Relaxed structures: Hf3ZrS5Se3

In Hf3ZrS5Se3, one Hf atom in 9 (site 2 of 3) was replaced by V, Lu or Bi. All runs used one cell of 36 atoms, in which the atoms and the lattice relaxed.

Hf3ZrS5Se3 (P3m1), relaxed in r2SCAN+D3(BJ):
{"group": "P3m1", "cell": {"a": 3.682, "c": 23.987}, "sites": [["Hf", "1a", 0, 0, 0.505], ["Hf", "1a", 0, 0, 0.7484], ["Hf", "1a", 0, 0, 0.9908], ["S", "1b", "1/3", "2/3", 0.5639], ["S", "1b", "1/3", "2/3", 0.8073], ["S", "1c", "2/3", "1/3", 0.4461], ["S", "1c", "2/3", "1/3", 0.6896], ["S", "1c", "2/3", "1/3", 0.9329], ["Se", "1b", "1/3", "2/3", 0.0579], ["Se", "1b", "1/3", "2/3", 0.3199], ["Se", "1c", "2/3", "1/3", 0.1855], ["Zr", "1a", 0, 0, 0.2527]]}

Hf3ZrS5Se3 (P3m1), relaxed in rVV10:
{"group": "P3m1", "cell": {"a": 3.72, "c": 23.925}, "sites": [["Hf", "1a", 0, 0, 0.5056], ["Hf", "1a", 0, 0, 0.7483], ["Hf", "1a", 0, 0, 0.9899], ["S", "1b", "1/3", "2/3", 0.4457], ["S", "1b", "1/3", "2/3", 0.6885], ["S", "1b", "1/3", "2/3", 0.9312], ["S", "1c", "2/3", "1/3", 0.5654], ["S", "1c", "2/3", "1/3", 0.8081], ["Se", "1b", "1/3", "2/3", 0.1843], ["Se", "1c", "2/3", "1/3", 0.0586], ["Se", "1c", "2/3", "1/3", 0.3216], ["Zr", "1a", 0, 0, 0.2529]]}

Hf3ZrS5Se3 (P3m1), relaxed in r2SCAN+D3(BJ)-ATM:
{"group": "P3m1", "cell": {"a": 3.686, "c": 24.15}, "sites": [["Hf", "1a", 0, 0, 0.505], ["Hf", "1a", 0, 0, 0.7484], ["Hf", "1a", 0, 0, 0.9908], ["S", "1b", "1/3", "2/3", 0.4465], ["S", "1b", "1/3", "2/3", 0.69], ["S", "1b", "1/3", "2/3", 0.9334], ["S", "1c", "2/3", "1/3", 0.5634], ["S", "1c", "2/3", "1/3", 0.8069], ["Se", "1b", "1/3", "2/3", 0.186], ["Se", "1c", "2/3", "1/3", 0.0574], ["Se", "1c", "2/3", "1/3", 0.3194], ["Zr", "1a", 0, 0, 0.2527]]}

V substituting for Hf (site 2 of 3) in Hf3ZrS5Se3 (P3m1), 1 in 9, spin-polarized, relaxed in r2SCAN+D3(BJ):
{"group": "P31m", "cell": {"a": 6.334, "c": 23.863}, "sites": [["Hf", "1a", 0, 0, 0.7463], ["Hf", "1a", 0, 0, 0.9906], ["Hf", "2b", "1/3", "2/3", 0.5049], ["Hf", "2b", "1/3", "2/3", 0.7465], ["Hf", "2b", "1/3", "2/3", 0.9906], ["S", "3c", 0, 0.3206, 0.5618], ["S", "3c", 0, 0.3332, 0.8063], ["S", "3c", 0, 0.6664, 0.687], ["S", "3c", 0, "2/3", 0.9322], ["S", "3c", 0, 0.6788, 0.447], ["Se", "3c", 0, 0.3333, 0.0586], ["Se", "3c", 0, 0.3335, 0.3232], ["Se", "3c", 0, 0.6668, 0.1868], ["V", "1a", 0, 0, 0.5045], ["Zr", "1a", 0, 0, 0.2553], ["Zr", "2b", "1/3", "2/3", 0.2552]]}

V substituting for Hf (site 2 of 3) in Hf3ZrS5Se3 (P3m1), 1 in 9, spin-polarized, relaxed in rVV10:
{"group": "P31m", "cell": {"a": 6.399, "c": 23.831}, "sites": [["Hf", "1a", 0, 0, 0.7463], ["Hf", "1a", 0, 0, 0.9897], ["Hf", "2b", "1/3", "2/3", 0.5059], ["Hf", "2b", "1/3", "2/3", 0.7464], ["Hf", "2b", "1/3", "2/3", 0.9897], ["S", "3c", 0, 0.3197, 0.5632], ["S", "3c", 0, 0.3332, 0.8072], ["S", "3c", 0, 0.6665, 0.6861], ["S", "3c", 0, 0.6667, 0.9305], ["S", "3c", 0, 0.6793, 0.4467], ["Se", "3c", 0, 0.3333, 0.0593], ["Se", "3c", 0, 0.3336, 0.3247], ["Se", "3c", 0, 0.6668, 0.1855], ["V", "1a", 0, 0, 0.504], ["Zr", "1a", 0, 0, 0.2555], ["Zr", "2b", "1/3", "2/3", 0.2553]]}

V substituting for Hf (site 2 of 3) in Hf3ZrS5Se3 (P3m1), 1 in 9, spin-polarized, relaxed in r2SCAN+D3(BJ)-ATM:
{"group": "P31m", "cell": {"a": 6.342, "c": 24.021}, "sites": [["Hf", "1a", 0, 0, 0.7463], ["Hf", "1a", 0, 0, 0.9906], ["Hf", "2b", "1/3", "2/3", 0.5047], ["Hf", "2b", "1/3", "2/3", 0.7465], ["Hf", "2b", "1/3", "2/3", 0.9906], ["S", "3c", 0, 0.3207, 0.5614], ["S", "3c", 0, 0.3332, 0.8059], ["S", "3c", 0, 0.6665, 0.6874], ["S", "3c", 0, 0.6667, 0.9326], ["S", "3c", 0, 0.6789, 0.4474], ["Se", "3c", 0, 0.3333, 0.0582], ["Se", "3c", 0, 0.3335, 0.3228], ["Se", "3c", 0, 0.6668, 0.1873], ["V", "1a", 0, 0, 0.5047], ["Zr", "1a", 0, 0, 0.2554], ["Zr", "2b", "1/3", "2/3", 0.2552]]}

Lu substituting for Hf (site 2 of 3) in Hf3ZrS5Se3 (P3m1), 1 in 9, relaxed in r2SCAN+D3(BJ):
{"group": "P31m", "cell": {"a": 6.407, "c": 23.616}, "sites": [["Hf", "1a", 0, 0, 0.7468], ["Hf", "1a", 0, 0, 0.9911], ["Hf", "2b", "1/3", "2/3", 0.5041], ["Hf", "2b", "1/3", "2/3", 0.7468], ["Hf", "2b", "1/3", "2/3", 0.9911], ["Lu", "1a", 0, 0, 0.504], ["S", "3c", 0, 0.3334, 0.8066], ["S", "3c", 0, 0.3465, 0.5644], ["S", "3c", 0, 0.6536, 0.443], ["S", "3c", 0, 0.6667, 0.9329], ["S", "3c", 0, 0.6668, 0.6877], ["Se", "3c", 0, 0.3333, 0.3227], ["Se", "3c", 0, "1/3", 0.059], ["Se", "3c", 0, 0.6667, 0.1868], ["Zr", "1a", 0, 0, 0.255], ["Zr", "2b", "1/3", "2/3", 0.255]]}

Lu substituting for Hf (site 2 of 3) in Hf3ZrS5Se3 (P3m1), 1 in 9, relaxed in rVV10:
{"group": "P31m", "cell": {"a": 6.473, "c": 23.633}, "sites": [["Hf", "1a", 0, 0, 0.7469], ["Hf", "1a", 0, 0, 0.99], ["Hf", "2b", "1/3", "2/3", 0.5048], ["Hf", "2b", "1/3", "2/3", 0.7469], ["Hf", "2b", "1/3", "2/3", 0.99], ["Lu", "1a", 0, 0, 0.5046], ["S", "3c", 0, 0.3334, 0.8075], ["S", "3c", 0, 0.3464, 0.5658], ["S", "3c", 0, 0.6536, 0.4428], ["S", "3c", 0, 0.6667, 0.9313], ["S", "3c", 0, 0.6668, 0.6872], ["Se", "3c", 0, 0.3333, 0.0595], ["Se", "3c", 0, 0.3334, 0.3239], ["Se", "3c", 0, 0.6667, 0.1854], ["Zr", "1a", 0, 0, 0.2549], ["Zr", "2b", "1/3", "2/3", 0.2549]]}

Lu substituting for Hf (site 2 of 3) in Hf3ZrS5Se3 (P3m1), 1 in 9, relaxed in r2SCAN+D3(BJ)-ATM:
{"group": "P31m", "cell": {"a": 6.417, "c": 23.762}, "sites": [["Hf", "1a", 0, 0, 0.7466], ["Hf", "1a", 0, 0, 0.9912], ["Hf", "2b", "1/3", "2/3", 0.5039], ["Hf", "2b", "1/3", "2/3", 0.7466], ["Hf", "2b", "1/3", "2/3", 0.9912], ["Lu", "1a", 0, 0, 0.5038], ["S", "3c", 0, 0.3334, 0.806], ["S", "3c", 0, 0.3465, 0.5638], ["S", "3c", 0, 0.6536, 0.4433], ["S", "3c", 0, "2/3", 0.9334], ["S", "3c", 0, 0.6668, 0.688], ["Se", "3c", 0, "1/3", 0.0587], ["Se", "3c", 0, 0.3333, 0.3225], ["Se", "3c", 0, 0.6667, 0.1875], ["Zr", "1a", 0, 0, 0.2552], ["Zr", "2b", "1/3", "2/3", 0.2552]]}

Bi substituting for Hf (site 2 of 3) in Hf3ZrS5Se3 (P3m1), 1 in 9, relaxed in r2SCAN+D3(BJ):
{"group": "P31m", "cell": {"a": 6.415, "c": 23.983}, "sites": [["Bi", "1a", 0, 0, 0.5048], ["Hf", "1a", 0, 0, 0.7492], ["Hf", "1a", 0, 0, 0.9906], ["Hf", "2b", "1/3", "2/3", 0.5047], ["Hf", "2b", "1/3", "2/3", 0.749], ["Hf", "2b", "1/3", "2/3", 0.9906], ["S", "3c", 0, 0.3335, 0.8079], ["S", "3c", 0, 0.3565, 0.5661], ["S", "3c", 0, 0.6436, 0.4427], ["S", "3c", 0, 0.6667, 0.9334], ["S", "3c", 0, 0.6669, 0.6909], ["Se", "3c", 0, 0.333, 0.3193], ["Se", "3c", 0, 0.3333, 0.0575], ["Se", "3c", 0, 0.6664, 0.1852], ["Zr", "1a", 0, 0, 0.2524], ["Zr", "2b", "1/3", "2/3", 0.2526]]}

Bi substituting for Hf (site 2 of 3) in Hf3ZrS5Se3 (P3m1), 1 in 9, relaxed in rVV10:
{"group": "P31m", "cell": {"a": 6.491, "c": 23.826}, "sites": [["Bi", "1a", 0, 0, 0.5051], ["Hf", "1a", 0, 0, 0.7488], ["Hf", "1a", 0, 0, 0.9897], ["Hf", "2b", "1/3", "2/3", 0.5052], ["Hf", "2b", "1/3", "2/3", 0.7487], ["Hf", "2b", "1/3", "2/3", 0.9897], ["S", "3c", 0, 0.3336, 0.8087], ["S", "3c", 0, 0.3603, 0.568], ["S", "3c", 0, 0.6395, 0.4416], ["S", "3c", 0, 0.6667, 0.9317], ["S", "3c", 0, 0.667, 0.6896], ["Se", "3c", 0, 0.3328, 0.3213], ["Se", "3c", 0, 0.3333, 0.0585], ["Se", "3c", 0, 0.6663, 0.184], ["Zr", "1a", 0, 0, 0.2527], ["Zr", "2b", "1/3", "2/3", 0.2532]]}

Bi substituting for Hf (site 2 of 3) in Hf3ZrS5Se3 (P3m1), 1 in 9, relaxed in r2SCAN+D3(BJ)-ATM:
{"group": "P31m", "cell": {"a": 6.423, "c": 24.143}, "sites": [["Bi", "1a", 0, 0, 0.5047], ["Hf", "1a", 0, 0, 0.7492], ["Hf", "1a", 0, 0, 0.9906], ["Hf", "2b", "1/3", "2/3", 0.5046], ["Hf", "2b", "1/3", "2/3", 0.7491], ["Hf", "2b", "1/3", "2/3", 0.9906], ["S", "3c", 0, 0.3335, 0.8075], ["S", "3c", 0, 0.3566, 0.5656], ["S", "3c", 0, 0.6436, 0.4431], ["S", "3c", 0, 0.6667, 0.9339], ["S", "3c", 0, 0.6669, 0.6914], ["Se", "3c", 0, 0.3331, 0.3189], ["Se", "3c", 0, 0.3333, 0.0571], ["Se", "3c", 0, 0.6665, 0.1857], ["Zr", "1a", 0, 0, 0.2524], ["Zr", "2b", "1/3", "2/3", 0.2526]]}
